Relaxed structures from a DFT study of W on Ce's site in CeO2 (Fm-3m)

They can include metastable forms and reference structures, such as a clean host or a free molecule. Learned potentials proposed many of the starting structures, and made any amorphous part.

A periodic cell (Ce19O40W), relaxed in r2SCAN:
60
Lattice="-2.7188 5.4377 8.1565 8.1565 5.4377 2.7188 -8.1565 5.4377 -2.7188" pbc="T T T"
O -7.137 6.488 -1.468
O -4.197 6.825 -1.328
W -0.369 0.36 -0.005
Ce -2.844 2.852 0.01
Ce -5.505 5.391 -0.021
Ce -0.018 5.425 -0.003
Ce -2.724 8.167 0.019
O -1.078 9.866 1.233
O 1.341 6.662 1.345
O -6.801 6.804 1.296
O 1.387 3.946 1.361
O -4.131 4.118 1.387
O -1.392 4.137 1.351
O -4.073 6.822 1.377
O -1.373 6.911 1.389
O -4.002 9.526 1.362
O 1.516 9.298 1.455
Ce -0.006 2.734 2.731
Ce 2.731 5.44 2.722
Ce -2.73 5.48 2.747
Ce 0.065 8.15 2.708
Ce -5.44 8.164 2.713
Ce -2.744 10.893 2.736
O 6.75 6.869 3.934
O -9.311 9.255 3.919
O -1.376 4.093 4.025
O -1.382 9.514 4.012
O -1.376 12.254 4.023
O 1.364 4.073 4.078
O -4.098 6.808 4.14
O 1.379 6.791 4.069
O 4.071 6.831 4.094
O -6.721 9.522 4.091
O -4.054 9.52 4.074
O 1.327 9.518 4.116
O -4.113 12.227 4.08
O -1.342 6.805 4.155
Ce -0.013 5.357 5.447
Ce -2.722 8.176 5.393
Ce -0.02 10.844 5.421
Ce -5.454 10.896 5.428
Ce -2.681 13.605 5.446
Ce 2.691 8.157 5.462
O 1.244 6.795 6.796
O -1.368 9.357 6.772
O 1.326 9.504 6.824
O -6.772 9.571 6.791
O -4.092 9.566 6.775
O -1.412 12.087 6.773
O 1.349 12.21 6.759
O -4.137 12.357 6.806
O -4.125 6.859 6.948
O 4.053 9.512 6.866
O -1.686 6.421 6.956
Ce 2.684 10.867 8.132
Ce -0.009 13.556 8.145
Ce -0.013 8.123 8.157
O 1.445 9.504 9.506
O 1.358 12.257 9.507
O 4.404 9.855 9.657

A periodic cell (Ce19O40W, charge +1, atomic moments summing to 0.9 μB), relaxed in r2SCAN:
60
Lattice="-2.7188 5.4377 8.1565 8.1565 5.4377 2.7188 -8.1565 5.4377 -2.7188" pbc="T T T"
O -7.139 6.478 -1.472
O -4.194 6.821 -1.33
W -0.37 0.359 -0.009
Ce -2.84 2.849 0.007
Ce -5.506 5.401 -0.023
Ce -0.022 5.419 -0.002
Ce -2.732 8.171 0.019
O -1.069 9.865 1.229
O 1.333 6.654 1.341
O -6.8 6.804 1.296
O 1.379 3.947 1.36
O -4.133 4.116 1.384
O -1.397 4.145 1.351
O -4.073 6.814 1.382
O -1.372 6.909 1.389
O -4.007 9.526 1.371
O 1.532 9.284 1.475
Ce -0.005 2.73 2.728
Ce 2.734 5.433 2.72
Ce -2.731 5.482 2.745
Ce -5.439 8.157 2.713
Ce 0.065 8.15 2.708
Ce -2.74 10.895 2.734
O 6.75 6.871 3.928
O -9.313 9.256 3.919
O -1.378 4.096 4.024
O -1.381 9.514 4.013
O -1.377 12.256 4.029
O 1.362 4.073 4.083
O -4.092 6.808 4.134
O 1.379 6.79 4.067
O 4.07 6.834 4.095
O -6.717 9.525 4.087
O -4.058 9.522 4.074
O 1.328 9.519 4.122
O -4.112 12.229 4.084
O -1.341 6.803 4.151
Ce -0.017 5.358 5.448
Ce -2.724 8.175 5.396
Ce -0.017 10.847 5.421
Ce -5.453 10.897 5.431
Ce -2.677 13.61 5.446
Ce 2.69 8.152 5.462
O 1.247 6.793 6.795
O -1.365 9.364 6.77
O 1.328 9.502 6.82
O -6.766 9.574 6.793
O -4.089 9.574 6.778
O -1.418 12.084 6.775
O 1.347 12.209 6.753
O -4.132 12.358 6.806
O 4.054 9.508 6.86
O -1.689 6.427 6.951
O -4.127 6.862 6.95
Ce 2.683 10.872 8.135
Ce -0.005 13.555 8.141
Ce -0.014 8.123 8.165
O 1.443 9.508 9.505
O 1.349 12.262 9.511
O 4.401 9.857 9.65

A periodic cell (Ce19O40W, charge +3, atomic moments summing to 0.8 μB), relaxed in r2SCAN:
60
Lattice="-2.7188 5.4377 8.1565 8.1565 5.4377 2.7188 -8.1565 5.4377 -2.7188" pbc="T T T"
O -7.013 6.526 -1.582
O -4.195 6.788 -1.326
Ce -5.424 5.35 0.038
Ce -2.8 8.054 -0.011
Ce -2.713 2.743 0.066
O -1.035 9.835 0.922
O 1.346 3.935 1.337
O -6.799 6.827 1.259
O -4.066 4.052 1.382
O -1.356 4.192 1.431
O 1.401 6.666 1.353
O -4.093 6.755 1.423
O -1.357 6.944 1.356
O -3.952 9.477 1.356
O 1.52 9.344 1.505
Ce 2.748 5.406 2.716
Ce 0.092 8.132 2.714
Ce -5.447 8.165 2.724
Ce -2.737 10.935 2.71
Ce -0.03 2.762 2.758
Ce -2.72 5.466 2.765
O -1.375 9.515 3.895
O 1.417 4.111 4.085
O -1.333 6.801 4.061
O 1.368 6.808 4.075
O 4.069 6.769 4.075
O 6.772 6.917 4.13
O -6.954 9.504 4.089
O -4.137 9.545 4.073
O 1.35 9.532 4.14
O -4.066 12.242 4.074
O -1.374 12.234 4.091
O -1.335 4.071 4.224
O -4.079 6.83 4.187
O -9.91 9.834 4.393
Ce 0.022 5.513 5.431
Ce -2.663 8.211 5.385
Ce 2.716 8.157 5.443
Ce -5.465 10.835 5.442
Ce 0.005 10.909 5.398
Ce -2.74 13.532 5.409
O -1.351 9.63 6.718
O 1.383 6.79 6.805
O -1.325 6.916 6.754
O -4.033 9.362 6.823
O -6.72 9.515 6.821
O 1.352 9.521 6.804
O 4.07 9.525 6.804
O -4.131 12.128 6.793
O 1.359 12.226 6.755
O -1.369 12.392 6.806
O -3.842 6.483 7.03
Ce 0.004 8.181 8.097
Ce 2.663 10.872 8.102
W -2.687 5.587 8.156
Ce -2.716 10.871 8.152
Ce 0.029 13.565 8.241
O 3.917 9.348 9.402
O 1.332 9.502 9.492
O 1.463 12.238 9.499

A periodic cell (Ce19O40W, charge +3, atomic moments summing to 0.9 μB), relaxed in r2SCAN:
60
Lattice="-2.7188 5.4377 8.1565 8.1565 5.4377 2.7188 -8.1565 5.4377 -2.7188" pbc="T T T"
O -7.099 6.528 -1.65
O -4.093 4.1 -1.315
O -4.227 6.837 -1.325
Ce -5.449 5.405 0.044
Ce -0.015 5.469 0.017
Ce -2.778 8.135 -0.021
Ce -2.733 2.777 0.099
W 0.069 10.748 0.115
O -1.147 9.829 1.138
O -6.828 6.838 1.258
O 1.325 3.972 1.365
O -4.093 4.097 1.382
O 4.024 4.106 1.364
O -1.375 4.233 1.422
O 1.423 6.738 1.389
O -4.109 6.796 1.423
O -1.352 6.968 1.361
O -4.001 9.52 1.373
O 1.361 9.461 1.389
Ce 2.738 5.436 2.744
Ce -5.457 8.172 2.731
Ce 0.035 8.156 2.744
Ce -0.094 2.776 2.773
Ce -2.74 5.51 2.764
Ce -2.78 10.985 2.755
O -1.402 9.555 3.975
O 1.378 4.118 4.098
O -1.352 6.838 4.07
O 1.332 6.819 4.09
O 4 6.816 4.095
O -6.917 9.508 4.091
O 1.337 9.549 4.106
O -4.155 9.584 4.084
O -4.135 12.283 4.109
O -1.363 4.102 4.197
O -4.087 6.865 4.221
O -1.411 12.264 4.176
O 6.624 7.01 4.272
O -9.772 9.832 4.338
Ce 0.029 5.474 5.399
Ce -2.711 8.284 5.369
Ce -0.02 10.941 5.433
Ce 2.68 8.19 5.458
Ce -5.511 10.865 5.457
Ce -2.817 13.595 5.469
O -1.285 6.973 6.68
O 1.3 6.818 6.805
O -4.091 9.389 6.811
O 1.343 9.54 6.835
O -1.372 9.636 6.762
O 4.063 9.568 6.788
O -4.16 12.13 6.817
O 1.349 12.233 6.773
O -1.394 12.399 6.859
O -3.576 6.471 7.172
Ce -0.003 8.251 8.157
Ce 2.717 10.835 8.156
Ce 0.044 13.564 8.226
O 3.953 9.378 9.459
O 1.529 12.256 9.52

A periodic cell (Ce38O78W, charge +2), relaxed in r2SCAN:
117
Lattice="-8.1565 5.4377 8.1565 -8.1565 -8.1565 5.4377 8.1565 5.4377 8.1565" pbc="T T T"
O -1.045 -1.054 1.037
Ce -2.749 0.078 2.751
O -4.057 -4.052 4.047
O -1.358 -1.349 3.958
O 1.339 1.35 3.953
O -4.081 -1.318 4.086
O -4.103 1.39 4.108
O -1.39 1.38 4.146
Ce -5.411 -5.405 5.364
Ce -2.711 -2.706 5.425
Ce -0.012 0 5.431
Ce 2.68 2.701 5.402
W -8.142 -8.125 5.452
Ce -5.45 0.01 5.454
Ce -2.759 2.734 5.476
O -7.078 -7.081 6.524
O 1.344 1.355 6.74
O -6.804 -4.185 6.786
O -4.079 -4.074 6.757
O -6.8 -1.36 6.799
O -4.081 -1.362 6.797
O -1.363 -1.362 6.796
O -4.081 1.351 6.843
O -1.37 1.355 6.824
O -6.802 1.473 6.811
O -4.23 4.084 6.817
O -1.438 4.083 6.806
O 1.299 4.076 6.794
O 3.98 4.068 6.777
O -7.129 4.375 7.111
Ce -5.451 -2.733 8.143
Ce -0.009 2.723 8.146
Ce -8.234 -5.408 8.189
Ce -8.152 0.005 8.161
Ce -2.715 -0.018 8.171
Ce -5.412 2.685 8.241
Ce -2.733 5.436 8.159
Ce 2.726 5.436 8.157
O -9.537 -4.054 9.528
O -6.828 -4.083 9.513
O -4.103 -4.116 9.488
O -6.794 -1.389 9.517
O -4.086 -1.405 9.51
O -9.512 -1.296 9.517
O -6.775 1.287 9.54
O -1.337 1.352 9.522
O 1.373 1.366 9.494
O -9.498 1.5 9.509
O -3.996 4.051 9.532
O -1.311 4.071 9.518
O 1.427 4.082 9.511
O 4.222 4.092 9.509
O -1.361 -1.373 9.625
O -4.061 1.329 9.553
O -6.65 3.938 9.66
Ce -2.755 -2.806 10.837
Ce 0.071 0.024 10.846
Ce -8.156 -2.706 10.885
Ce -10.842 0.039 10.86
Ce -5.407 -0.04 10.897
Ce -8.079 2.688 10.906
Ce -2.687 2.675 10.893
Ce 2.751 2.754 10.86
Ce -5.407 5.355 10.905
Ce 0.004 5.419 10.871
O -9.476 -1.355 12.239
O -6.735 -1.367 12.245
O -3.942 -1.378 12.242
O -12.168 -1.333 12.224
O -1.341 1.215 12.245
O -9.491 1.364 12.229
O 1.385 1.422 12.213
O -4.075 4.037 12.239
O -1.353 4.011 12.239
O 1.364 4.099 12.238
O -4.093 6.753 12.218
O -1.38 6.768 12.228
O 1.33 6.796 12.241
O -6.78 1.35 12.261
O -4.069 1.339 12.278
O -6.795 4.069 12.299
O -1.07 -1.681 12.528
Ce -8.164 -0.008 13.608
Ce -5.442 2.703 13.628
Ce 0.004 2.706 13.594
Ce -2.724 5.404 13.588
Ce -0.085 8.117 13.566
Ce -2.748 0.02 13.674
O -1.543 9.341 14.771
O -12.367 -1.367 14.938
O -9.526 1.357 14.92
O -1.365 6.72 14.949
O -4.088 6.794 14.922
O -9.582 -1.37 14.951
O -6.844 -1.363 14.962
O -4.151 -1.349 14.982
O -6.811 1.356 15.021
O -4.086 1.356 14.991
O -1.37 1.409 14.967
O -6.811 4.076 14.961
O -4.082 4.075 14.957
O -1.351 4.066 14.954
O -1.48 -1.24 15.081
Ce -2.752 8.126 16.229
Ce -10.91 -0.021 16.277
Ce -8.168 2.713 16.324
Ce -2.723 2.745 16.327
Ce -5.441 5.445 16.29
Ce -5.473 0.013 16.356
O -9.539 1.337 17.586
O -6.795 4.083 17.632
O -4.071 6.811 17.637
O -4.094 1.396 17.695
O -4.078 4.108 17.677
O -6.817 1.362 17.815
Ce -5.416 2.795 19.015
O -6.681 4.201 20.291

A periodic cell (Ce38O78W, charge +3, atomic moments summing to 0.9 μB), relaxed in r2SCAN:
117
Lattice="-8.1565 5.4377 8.1565 -8.1565 -8.1565 5.4377 8.1565 5.4377 8.1565" pbc="T T T"
O -1.024 -1.045 0.94
Ce -2.733 0.08 2.743
O -1.351 -1.339 3.929
O 1.349 1.36 3.975
O -4.055 -4.049 4.063
O -4.071 -1.315 4.084
O -4.087 1.389 4.098
O -1.386 1.39 4.118
Ce -5.407 -5.4 5.39
Ce -2.71 -2.704 5.429
Ce -0.007 0.008 5.433
Ce 2.685 2.704 5.41
W -8.128 -8.008 5.456
Ce -5.432 0.004 5.453
Ce -2.756 2.741 5.472
O -7.023 -7.054 6.583
O 1.344 1.355 6.749
O -6.803 -4.166 6.793
O -4.077 -4.069 6.764
O -6.8 -1.351 6.802
O -4.078 -1.357 6.795
O -1.359 -1.358 6.785
O -4.079 1.361 6.842
O -1.368 1.362 6.811
O -6.799 1.471 6.803
O -4.25 4.092 6.823
O -1.434 4.087 6.811
O 1.327 4.082 6.8
O 4.035 4.056 6.763
O -7.206 4.38 7.134
Ce -5.459 -2.725 8.141
Ce -0.005 2.724 8.148
Ce -8.22 -5.397 8.196
Ce -8.156 0.007 8.166
Ce -2.714 0.002 8.156
Ce -2.731 5.44 8.17
Ce 2.729 5.438 8.158
Ce -5.413 2.692 8.254
O -6.829 -4.077 9.519
O -4.112 -4.089 9.485
O -9.537 -4.049 9.535
O -6.804 -1.379 9.519
O -4.096 -1.381 9.505
O -9.515 -1.291 9.526
O -6.787 1.293 9.539
O -1.34 1.354 9.521
O 1.365 1.363 9.504
O -9.513 1.499 9.525
O -3.988 4.061 9.536
O -1.306 4.072 9.521
O 1.434 4.082 9.512
O 4.225 4.084 9.513
O -1.375 -1.368 9.601
O -4.069 1.344 9.553
O -6.629 3.931 9.691
Ce -2.794 -2.738 10.803
Ce -8.158 -2.701 10.889
Ce -10.846 0.031 10.883
Ce -5.421 -0.023 10.901
Ce 0.062 0.032 10.853
Ce -8.07 2.693 10.915
Ce -2.688 2.683 10.895
Ce 2.744 2.751 10.877
Ce -5.399 5.362 10.92
Ce 0.01 5.411 10.865
O -9.487 -1.351 12.247
O -3.965 -1.37 12.231
O -12.198 -1.329 12.234
O -1.34 1.217 12.248
O 1.387 1.407 12.218
O -4.07 4.047 12.249
O -1.351 4.01 12.245
O 1.369 4.09 12.243
O -4.076 6.769 12.241
O -1.354 6.759 12.227
O 1.352 6.789 12.235
O -6.743 -1.364 12.251
O -4.065 1.345 12.284
O -9.486 1.369 12.252
O -6.779 1.356 12.265
O -6.792 4.076 12.323
O -1.118 -1.683 12.478
Ce -0.028 8.08 13.542
Ce -8.16 -0.006 13.62
Ce -5.439 2.709 13.639
Ce 0.005 2.713 13.6
Ce -2.721 5.407 13.596
Ce -2.743 0.031 13.67
O -1.517 9.373 14.799
O -1.379 6.766 14.942
O -12.344 -1.359 14.958
O -9.567 -1.367 14.955
O -6.818 -1.365 14.958
O -4.111 -1.349 14.976
O -1.398 -1.267 15.011
O -9.521 1.363 14.961
O -6.809 1.359 15.03
O -4.083 1.354 14.993
O -1.374 1.409 14.973
O -6.816 4.071 14.991
O -4.083 4.075 14.967
O -1.349 4.087 14.962
O -4.094 6.788 14.954
Ce -10.907 -0.018 16.289
Ce -5.455 0.014 16.349
Ce -8.169 2.714 16.33
Ce -2.724 2.75 16.338
Ce -5.45 5.437 16.302
Ce -2.778 8.092 16.288
O -9.559 1.323 17.653
O -4.097 1.397 17.703
O -6.803 4.08 17.674
O -4.088 4.101 17.694
O -4.079 6.803 17.66
O -6.815 1.352 17.818
Ce -5.424 2.792 19.033
O -6.754 4.164 20.378

A periodic cell (Ce38O78W, charge +3, atomic moments summing to 0.9 μB), relaxed in r2SCAN:
117
Lattice="-8.1565 5.4377 8.1565 -8.1565 -8.1565 5.4377 8.1565 5.4377 8.1565" pbc="T T T"
O -1.133 -1.089 1.119
Ce -2.764 0.077 2.76
O 1.338 1.355 3.93
O -1.362 -1.354 3.988
O -4.056 -4.043 4.066
O -4.09 -1.319 4.087
O -4.108 1.388 4.104
O -1.383 1.374 4.155
Ce -5.387 -5.356 5.413
Ce -2.706 -2.694 5.43
Ce -5.456 0.007 5.448
Ce -0.013 0.001 5.427
Ce 2.686 2.709 5.396
Ce -2.744 2.725 5.47
O -7.091 -7.077 6.474
O 1.345 1.36 6.722
O -6.791 -4.177 6.786
O -4.072 -4.062 6.773
O -6.802 -1.357 6.799
O -4.082 -1.355 6.801
O -1.361 -1.358 6.809
O -4.087 1.354 6.837
O -1.371 1.358 6.821
O -6.804 1.47 6.81
O -4.2 4.082 6.796
O -1.427 4.092 6.801
O 1.315 4.081 6.787
O 4.011 4.065 6.771
O -7.048 4.365 7.048
Ce -0.014 2.737 8.131
Ce -8.243 -5.404 8.187
Ce -5.45 -2.716 8.159
Ce -8.154 0.011 8.158
Ce -2.722 -0.013 8.165
Ce -5.415 2.681 8.216
Ce 2.727 5.432 8.156
W -8.089 5.294 8.25
O -9.533 -4.056 9.52
O -6.826 -4.073 9.511
O -4.091 -4.105 9.497
O -6.794 -1.365 9.518
O -4.083 -1.399 9.519
O -9.508 -1.297 9.512
O -6.769 1.325 9.545
O -4.065 1.337 9.542
O -1.347 1.368 9.513
O 1.358 1.374 9.474
O -9.507 1.481 9.512
O -6.786 4.02 9.544
O -4.062 4.058 9.524
O -1.352 4.084 9.506
O 1.404 4.086 9.506
O 4.186 4.085 9.512
O -1.357 -1.36 9.638
Ce -2.74 -2.806 10.848
Ce 0.039 0.068 10.805
Ce -8.157 -2.701 10.879
Ce -10.856 0.038 10.858
Ce -5.404 -0.029 10.895
Ce -8.107 2.68 10.913
Ce -2.705 2.689 10.888
Ce 2.743 2.755 10.855
Ce -5.424 5.376 10.896
Ce -0.007 5.42 10.865
O -9.503 -1.355 12.235
O -6.727 -1.364 12.242
O -3.884 -1.38 12.247
O -12.227 -1.318 12.203
O -1.348 1.217 12.227
O -9.497 1.363 12.233
O 1.393 1.403 12.2
O -1.36 4.011 12.231
O -6.791 4.065 12.25
O -4.084 4.053 12.224
O 1.358 4.091 12.233
O -4.099 6.76 12.213
O -1.383 6.773 12.225
O 1.323 6.794 12.24
O -6.791 1.349 12.259
O -4.077 1.346 12.27
O -0.839 -1.695 12.582
Ce -10.899 -2.715 13.591
Ce -8.169 -0.006 13.609
Ce -5.444 2.705 13.616
Ce 0.006 2.717 13.585
Ce -2.726 5.408 13.581
Ce -0.082 8.117 13.57
Ce -2.744 0.029 13.683
O -12.372 -1.351 14.938
O -9.594 -1.366 14.946
O -9.519 1.364 14.94
O -6.813 4.077 14.946
O -4.082 4.076 14.945
O -1.349 4.081 14.947
O -1.373 6.744 14.945
O -4.09 6.794 14.92
O -1.464 9.395 14.862
O -6.857 -1.363 14.956
O -4.171 -1.355 14.973
O -6.81 1.36 15.01
O -4.078 1.355 14.976
O -1.356 1.423 14.953
O -1.526 -1.212 15.122
Ce -2.759 8.128 16.241
Ce -10.902 -0.017 16.29
Ce -5.479 0 16.333
Ce -8.163 2.718 16.318
Ce -2.712 2.749 16.311
Ce -5.441 5.447 16.277
O -9.534 1.34 17.624
O -6.78 4.093 17.634
O -4.081 6.802 17.644
O -4.088 1.385 17.676
O -4.067 4.092 17.658
O -6.807 1.358 17.787
Ce -5.382 2.739 18.956
O -6.658 4.212 20.257

A periodic cell (Ce19O40W, charge +3, atomic moments summing to 0.9 μB), relaxed in r2SCAN:
60
Lattice="-2.7188 5.4377 8.1565 8.1565 5.4377 2.7188 -8.1565 5.4377 -2.7188" pbc="T T T"
O -4.12 4.091 -1.337
O -6.604 6.979 -1.135
Ce -2.758 2.786 0.005
Ce -0.003 5.455 0.014
Ce -2.712 8.12 0.008
Ce -5.431 5.512 0.068
O -0.739 9.576 1.026
O 1.349 4.167 1.344
O -1.371 4.024 1.403
O -4.073 4.114 1.394
O 4.068 4.074 1.377
O -4.075 6.838 1.373
O -1.381 6.816 1.439
O 1.358 6.831 1.357
O 4.07 6.828 1.369
O -3.874 9.545 1.374
O -6.823 6.811 1.459
O 1.402 9.549 1.46
Ce 0.085 2.747 2.732
Ce 2.761 5.463 2.721
Ce -5.434 8.177 2.737
Ce -2.717 5.44 2.761
Ce 0.059 8.123 2.778
Ce -2.732 10.924 2.751
O 7.091 6.593 3.742
O -1.407 9.521 3.963
O -1.396 12.265 3.97
O 1.444 4.095 4.081
O -4.09 6.838 4.067
O 1.407 6.785 4.097
O 4.181 6.842 4.106
O -6.895 9.528 4.084
O 1.345 9.508 4.128
O -4.112 9.56 4.097
O -4.11 12.243 4.098
O -1.31 4.091 4.178
O -1.338 6.818 4.235
O -9.796 9.638 4.283
Ce -2.746 8.22 5.403
Ce -0.018 10.88 5.427
Ce -2.72 13.603 5.425
Ce 0.004 5.44 5.475
Ce 2.708 8.181 5.464
Ce -5.479 10.901 5.455
O -4.09 6.714 6.736
O -1.389 9.478 6.749
O -1.365 12.269 6.749
O 1.246 6.815 6.812
O -4.114 9.52 6.813
O 1.328 9.54 6.809
O 4.075 9.527 6.828
O -6.711 12.25 6.818
O -4.054 12.308 6.83
O 1.325 12.262 6.817
O -1.651 6.657 7.125
Ce 2.602 10.904 8.071
Ce -0.016 8.178 8.236
Ce -0.047 13.612 8.171
O 4.031 9.731 9.539
W 5.137 10.95 10.509

A periodic cell (Ce19O40W, charge +2), relaxed in r2SCAN:
60
Lattice="-2.7188 5.4377 8.1565 8.1565 5.4377 2.7188 -8.1565 5.4377 -2.7188" pbc="T T T"
O -7.076 6.462 -1.648
O -4.205 6.794 -1.351
Ce -2.772 8.108 -0.07
Ce -5.422 5.365 0.027
Ce -2.711 2.738 0.067
O -1.036 9.831 1.058
O -6.807 6.83 1.244
O 1.319 3.903 1.341
O 4.01 4.074 1.341
O -1.348 6.959 1.327
O -4.079 4.061 1.351
O -1.37 4.202 1.421
O 1.406 6.647 1.36
O -4.09 6.77 1.402
O -3.955 9.489 1.351
O 1.554 9.298 1.527
Ce 2.746 5.39 2.723
Ce -2.723 5.488 2.745
Ce 0.076 8.136 2.715
Ce -5.44 8.159 2.716
Ce -2.74 10.948 2.725
Ce -0.066 2.767 2.77
O -1.374 9.526 3.943
O -1.337 6.806 4.025
O 1.403 4.109 4.088
O 1.358 6.815 4.076
O 4.045 6.776 4.079
O -6.921 9.488 4.082
O -4.127 9.548 4.065
O 1.351 9.546 4.139
O -1.386 12.247 4.124
O -4.076 12.254 4.081
O -1.348 4.087 4.217
O -4.072 6.831 4.183
O 6.705 6.948 4.186
O -9.827 9.838 4.401
Ce 0.019 5.509 5.431
Ce -2.657 8.211 5.383
Ce 2.718 8.159 5.439
Ce -5.466 10.833 5.433
Ce 0.001 10.925 5.409
Ce -2.796 13.582 5.446
O -1.269 6.958 6.667
O 4.081 9.543 6.749
O -1.35 9.645 6.739
O 1.391 6.774 6.796
O -4.037 9.365 6.814
O -6.718 9.516 6.812
O 1.356 9.497 6.807
O -4.133 12.114 6.791
O 1.371 12.206 6.753
O -1.378 12.401 6.824
O -3.817 6.505 7.059
W -2.742 5.479 8.142
Ce -0.01 8.171 8.085
Ce 2.702 10.805 8.129
Ce -2.721 10.875 8.155
Ce 0.051 13.541 8.226
O 3.922 9.355 9.39
O 1.478 12.231 9.506

A periodic cell (Ce19O40W, charge +3, net moment 1 μB), relaxed in HSE06:
60
Lattice="-2.7188 5.4377 8.1565 8.1565 5.4377 2.7188 -8.1565 5.4377 -2.7188" pbc="T T T"
O -7.022 6.498 -1.588
O -4.209 6.802 -1.302
Ce -5.428 5.338 0.049
Ce -2.834 8.02 -0.001
Ce -2.707 2.754 0.077
O -1.022 9.876 0.898
O -6.802 6.84 1.249
O 1.329 3.904 1.326
O -1.365 6.978 1.348
O -4.076 4.034 1.368
O -1.37 4.233 1.434
O 1.401 6.626 1.36
O -4.095 6.735 1.442
O -3.945 9.452 1.356
O 1.567 9.273 1.558
Ce 2.753 5.382 2.707
Ce 0.091 8.107 2.726
Ce -5.455 8.174 2.721
Ce -2.747 10.942 2.699
Ce -0.034 2.777 2.759
Ce -2.717 5.47 2.782
O -1.398 9.494 3.885
O 1.435 4.128 4.087
O 4.053 6.748 4.065
O -1.34 6.774 4.065
O 1.348 6.822 4.089
O -6.968 9.498 4.096
O -4.158 9.56 4.071
O -1.366 12.213 4.098
O -4.027 12.251 4.056
O -1.318 4.045 4.228
O -4.084 6.845 4.191
O 6.745 6.972 4.159
O 1.349 9.541 4.159
O -9.919 9.878 4.396
Ce 0.033 5.524 5.442
Ce -2.654 8.224 5.382
Ce -5.465 10.828 5.448
Ce 0.01 10.914 5.389
Ce -2.715 13.508 5.388
Ce 2.73 8.156 5.452
O -1.291 6.972 6.737
O -1.346 9.674 6.706
O 1.365 12.21 6.738
O 1.409 6.785 6.811
O -4.021 9.334 6.829
O -6.706 9.533 6.823
O 1.361 9.517 6.813
O 4.073 9.533 6.797
O -4.142 12.092 6.782
O -1.377 12.431 6.807
O -3.838 6.473 7.028
W -2.694 5.601 8.146
Ce 0.011 8.197 8.099
Ce -2.725 10.872 8.149
Ce 2.65 10.879 8.072
Ce 0.039 13.554 8.252
O 3.896 9.305 9.38
O 1.321 9.521 9.492
O 1.466 12.257 9.473

A periodic cell (Ce19O40W, charge +2), relaxed in HSE06:
60
Lattice="-2.7188 5.4377 8.1565 8.1565 5.4377 2.7188 -8.1565 5.4377 -2.7188" pbc="T T T"
O -7.073 6.473 -1.643
O -4.21 6.813 -1.327
Ce -2.785 8.094 -0.077
W 0.014 0.034 0.004
Ce -5.419 5.354 0.04
Ce 0.003 5.436 0.001
Ce -2.716 2.748 0.067
O -1.034 9.864 1.039
O -6.804 6.846 1.235
O 1.304 3.881 1.336
O -4.088 4.039 1.327
O -1.336 7.006 1.313
O 3.985 4.105 1.354
O -1.374 4.248 1.423
O 1.417 6.631 1.371
O -4.091 6.749 1.431
O -3.937 9.474 1.352
O 1.55 9.294 1.525
Ce 2.75 5.394 2.726
Ce 0.074 8.128 2.722
Ce -5.436 8.158 2.719
Ce -2.752 10.961 2.731
Ce -0.07 2.78 2.786
Ce -2.721 5.49 2.752
O -1.395 9.504 3.929
O -1.347 6.782 4.016
O 1.433 4.13 4.095
O 1.334 6.839 4.09
O 4.026 6.756 4.073
O -6.937 9.474 4.086
O -4.151 9.565 4.064
O 1.351 9.562 4.146
O -4.054 12.274 4.069
O -1.319 4.067 4.226
O -4.067 6.844 4.21
O 6.664 7.013 4.241
O -1.372 12.216 4.151
O -9.843 9.855 4.388
Ce 0.035 5.527 5.428
Ce -2.648 8.219 5.377
Ce 2.72 8.159 5.437
Ce -5.467 10.824 5.432
Ce 0.008 10.93 5.405
Ce -2.792 13.564 5.435
O -1.229 7.003 6.652
O 4.091 9.565 6.72
O -1.34 9.682 6.734
O 1.378 12.187 6.73
O 1.416 6.756 6.803
O -4.021 9.304 6.823
O -6.714 9.539 6.804
O 1.372 9.476 6.827
O -4.13 12.05 6.789
O -1.379 12.437 6.844
O -3.793 6.449 7.098
Ce 0 8.186 8.09
Ce 2.702 10.784 8.118
Ce 0.065 13.532 8.232
O 3.866 9.259 9.327
O 1.498 12.252 9.481

A periodic cell (Ce19O40W, charge +1, net moment 1 μB), relaxed in HSE06:
60
Lattice="-2.7188 5.4377 8.1565 8.1565 5.4377 2.7188 -8.1565 5.4377 -2.7188" pbc="T T T"
O -7.128 6.438 -1.656
O -4.292 6.767 -1.373
Ce -2.758 8.121 -0.054
Ce -5.421 5.357 0.027
Ce 0.006 5.433 0.009
Ce -2.717 2.752 0.076
O -1.011 9.877 1.023
O -6.822 6.845 1.212
O 1.297 3.85 1.33
O -4.093 4.045 1.306
O -1.381 4.236 1.423
O 1.455 6.604 1.367
O -1.255 6.927 1.38
O -4.015 9.536 1.427
O -4.13 6.725 1.49
O 1.575 9.255 1.541
Ce 2.754 5.382 2.728
Ce 0.077 8.109 2.722
Ce -5.438 8.167 2.717
Ce -2.779 10.97 2.744
Ce -0.087 2.777 2.78
Ce -2.721 5.495 2.752
O -1.4 9.498 3.915
O -1.35 6.781 4.048
O 1.398 4.126 4.085
O 1.326 6.832 4.083
O 3.999 6.778 4.056
O -6.919 9.471 4.078
O -4.145 9.569 4.106
O 1.343 9.562 4.148
O -4.061 12.285 4.052
O -1.335 4.066 4.22
O -4.063 6.855 4.237
O -1.379 12.211 4.171
O 6.606 7.03 4.289
O -9.766 9.837 4.383
Ce 0.035 5.517 5.431
Ce -2.649 8.222 5.384
Ce 2.72 8.171 5.424
Ce -5.471 10.83 5.441
Ce 0.007 10.931 5.402
Ce -2.785 13.57 5.441
O -1.239 6.98 6.667
O 4.082 9.564 6.682
O -1.335 9.676 6.724
O -4.085 12.039 6.743
O 1.381 12.188 6.714
O 1.42 6.759 6.783
O -4.012 9.315 6.842
O -6.697 9.534 6.799
O 1.375 9.473 6.811
O -1.361 12.436 6.856
O -3.793 6.506 7.112
W -2.701 5.452 8.098
Ce 0.008 8.182 8.088
Ce 2.712 10.796 8.107
Ce 0.077 13.525 8.236
O 3.995 9.39 9.282
O 1.257 9.582 9.465
O 1.522 12.267 9.477
